Crystal record: CaLaLiS3 (C2/m)

This crystal was modelled from CaYAgS3 (C2/m) by replacing Ag by Li, then replacing Y by La.

We optimised the atoms and lattice with plane-wave r2SCAN in our DFT code, keeping the symmetry. We then ran the hybrid HSE06 (our DFT code) on the result. For comparison we relaxed it with PBEsol (our DFT code).

Computing times, on virtual CPUs of a shared Intel Xeon server
Method | k-points | One run
r2SCAN (our DFT code) | 7×4×7 | 3.6 min on 1 CPU
PBEsol (our DFT code) | 7×4×7 | 2.1 min on 1 CPU
r2SCAN+rVV10 (our DFT code) | 7×4×7 | 2.1 min on 1 CPU
HSE06 (our DFT code) | 4×2×4 | 92 s on 2 CPUs
DD-r2SCANH+SOC (our DFT code) | 4×2×4 | 5.9 min on 6 CPUs
One run is the wall time to compute the 12-atom cell from scratch, at fixed geometry with those k-points, plus any analysis of its bands, orbitals and charges, which differs between methods. One run of DD-r2SCANH+SOC (our DFT code) leaves out the run for its permittivity.

The formation energy's elemental references include the S8 molecule.

The crystal is monoclinic (C2/m). Its primitive cell in POSCAR format:
CaLaLiS3
1.0
0 3.9814 0
-2.0881 0 7.8331
9.0415 -1.9907 -0.0443
S Ca La Li
6 2 2 2
Direct
0 0 0
0.5 0.5 0
0.1686 0.3416 0.3372
0.8314 0.6584 0.6628
0.1639 0.8442 0.3278
0.8361 0.1558 0.6722
0.3812 0.9345 0.7624
0.6188 0.0655 0.2376
0.3346 0.3992 0.6692
0.6654 0.6008 0.3308
0.0108 0.7046 0.0216
0.9892 0.2954 0.9784

Property | Method and value
Band gap (eV) | r2SCAN gives 1.96, HSE06 gives 2.44, PBEsol gives 1.38
Formation energy (eV/atom) | r2SCAN gives −2.183, PBEsol gives −1.939
Volume per atom (Å³) | r2SCAN gives 23.47, PBEsol gives 22.38
Mean static permittivity | r2SCAN gives 16.0, PBEsol gives 24.8
Bulk modulus (GPa) | PBEsol gives 52
Harmonic-mean electron mass (m_e) | r2SCAN gives 0.478, PBEsol gives 0.434

In r2SCAN the gap is indirect; the valence edge is mainly S p; the conduction edge is mainly La d. GAM in the program VASP disagrees on the harmonic-mean electron mass, giving 1.006 m_e.

At 0 K, r2SCAN finds no imaginary vibration at the zone centre.